Crystal record: Ca3MgCl8 (C2/m)

This crystal was derived from MgCl2 (P-3m1) by replacing 75% of the Mg by Ca in an ordered pattern.

Method
The DFT code relaxed the cell in PBE+D3(BJ), with the DFT code's soft PAW datasets, plane waves to 420 eV, Gaussian smearing of 0.02 eV. A copy was also relaxed with the machine-learned potential PET-MAD-S 1.6+D3(BJ) and r2SCAN+rVV10.

Computing times, on virtual CPUs of a shared Intel Xeon (Granite Rapids) server
Method | k-points | One run
PBE+D3(BJ) | 5×5×5 | 76 s on 1 CPU
r2SCAN+rVV10 | 5×5×5 | 1.7 min on 4 CPUs
PET-MAD-S 1.6+D3(BJ) | n/a | under 1 s on 1 CPU
One run is the wall time to compute the 12-atom cell from scratch, at fixed geometry with those k-points, plus any analysis of its bands, orbitals and charges, which differs between methods.

Structure
The crystal is monoclinic (C2/m). Its primitive cell in POSCAR format:
Ca3MgCl8
1.0
-1.9879 3.4269 -5.7722
1.9738 -3.4351 -5.7722
-3.9672 -6.8651 -0.0093
Ca Mg Cl
3 1 8
Direct
0 0 0
0 0 0.5
0.5 0.5 0.5
0.5 0.5 0
0.5356 0.2256 0.8445
0.5345 0.2219 0.3126
0.0701 0.6911 0.8445
0.0428 0.7086 0.3342
0.4655 0.7781 0.6874
0.4644 0.7744 0.1555
0.9572 0.2914 0.6658
0.9299 0.3089 0.1555

Stability
At 0 K, PBE+D3(BJ) finds no imaginary vibration at the zone centre. Its PBE+D3(BJ) energy of mixing from MgCl2 and CaCl2 in the P-3m1 structure is +14 meV/atom.

Properties
Method | Band gap (eV) | Formation energy (eV/atom) | Volume per atom (Å³) | Mean static permittivity
PBE+D3(BJ) | 4.90 | −2.403 | 26.18 | 5.5
PET-MAD-S 1.6+D3(BJ) | n/a | −2.634 | 26.11 | n/a
r2SCAN+rVV10 | 5.48 | −2.625 | 26.18 | n/a

In PBE+D3(BJ) the gap is direct in this ordered cell; the valence edge is mainly Cl p; the conduction edge is mainly Ca d and Mg s.